Relaxed structures: Cs3Rb5O4

The Cs and Rb atoms of Cs3Rb5O4 were arranged in different patterns on the sites that they share. All patterns used one cell of 12 atoms with 8 of these sites, and the atoms and the lattice relaxed.

Cs3Rb5O4 (Cm), Cm order with 58% unlike pairs, relaxed in PBEsol (VASP):
{"group": "Cm", "cell": {"a": 13.892, "b": 8.297, "c": 8.182, "beta": 124.21}, "sites": [["Cs", "2a", 0.2441, 0.5, 0.26], ["Cs", "2a", 0.2573, 0.5, 0.7387], ["Cs", "2a", 0.2574, 0, 0.7378], ["O", "2a", 0.4994, 0, 0.0004], ["O", "2a", 0.4997, 0.5, 0.9979], ["O", "4b", 0.2516, 0.2506, 0.4991], ["Rb", "2a", 0.2349, 0, 0.2678], ["Rb", "4b", 0.0157, 0.2495, 0.2297], ["Rb", "4b", 0.4864, 0.2502, 0.7698]]}

Cs3Rb5O4 (Cm), Cm order with 58% unlike pairs, relaxed in RPBE (SIESTA):
{"group": "Cm", "cell": {"a": 15.034, "b": 8.704, "c": 8.956, "beta": 126.1}, "sites": [["Cs", "2a", 0.2425, 0.5, 0.2142], ["Cs", "2a", 0.2596, 0.5, 0.7907], ["Cs", "2a", 0.26, 0, 0.7907], ["O", "2a", 0.0002, 0, 0.0017], ["O", "2a", 0.5, 0, 0.0008], ["O", "4b", 0.2509, 0.2507, 0.0023], ["Rb", "2a", 0.2328, 0, 0.1874], ["Rb", "4b", 0.0194, 0.2507, 0.8175], ["Rb", "4b", 0.4821, 0.2502, 0.1874]]}

Cs3Rb5O4 (R3m), relaxed in RPBE (SIESTA):
{"group": "R3m", "cell": {"a": 8.7, "c": 21.679}, "sites": [["Cs", "9b", 0.0004, 0.5002, 0.7631], ["O", "3a", 0, 0, 0.5001], ["O", "9b", 0.1671, 0.3341, 0.833], ["Rb", "3a", 0, 0, 0.2288], ["Rb", "3a", 0, 0, 0.7721], ["Rb", "9b", 0.001, 0.5005, 0.2287]]}

Cs3Rb5O4 (Cm), Cm order with 42% unlike pairs, relaxed in PBEsol (VASP):
{"group": "Cm", "cell": {"a": 13.948, "b": 8.3, "c": 8.079, "beta": 123.66}, "sites": [["Cs", "2a", 0.2564, 0.5, 0.2436], ["Cs", "4b", 0.4908, 0.2498, 0.2583], ["O", "2a", 0.4968, 0, 0.5018], ["O", "2a", 0.4972, 0.5, 0.5001], ["O", "4b", 0.251, 0.2508, 0.0015], ["Rb", "2a", 0.2316, 0, 0.7666], ["Rb", "2a", 0.2319, 0.5, 0.7658], ["Rb", "2a", 0.2653, 0, 0.2348], ["Rb", "4b", 0.0161, 0.2502, 0.7363]]}

Cs3Rb5O4 (Cm), Cm order with 42% unlike pairs, relaxed in RPBE (SIESTA):
{"group": "Cm", "cell": {"a": 15.033, "b": 8.702, "c": 8.723, "beta": 123.35}, "sites": [["Cs", "2a", 0.2342, 0, 0.2116], ["Cs", "4b", 0.018, 0.2494, 0.7907], ["O", "2a", 0.0015, 0.5, 0.0017], ["O", "2a", 0.0019, 0, 0.0008], ["O", "4b", 0.25, 0.2497, 0.9998], ["Rb", "2a", 0.226, 0.5, 0.1854], ["Rb", "2a", 0.2754, 0, 0.8176], ["Rb", "2a", 0.2757, 0.5, 0.8173], ["Rb", "4b", 0.477, 0.2497, 0.1848]]}
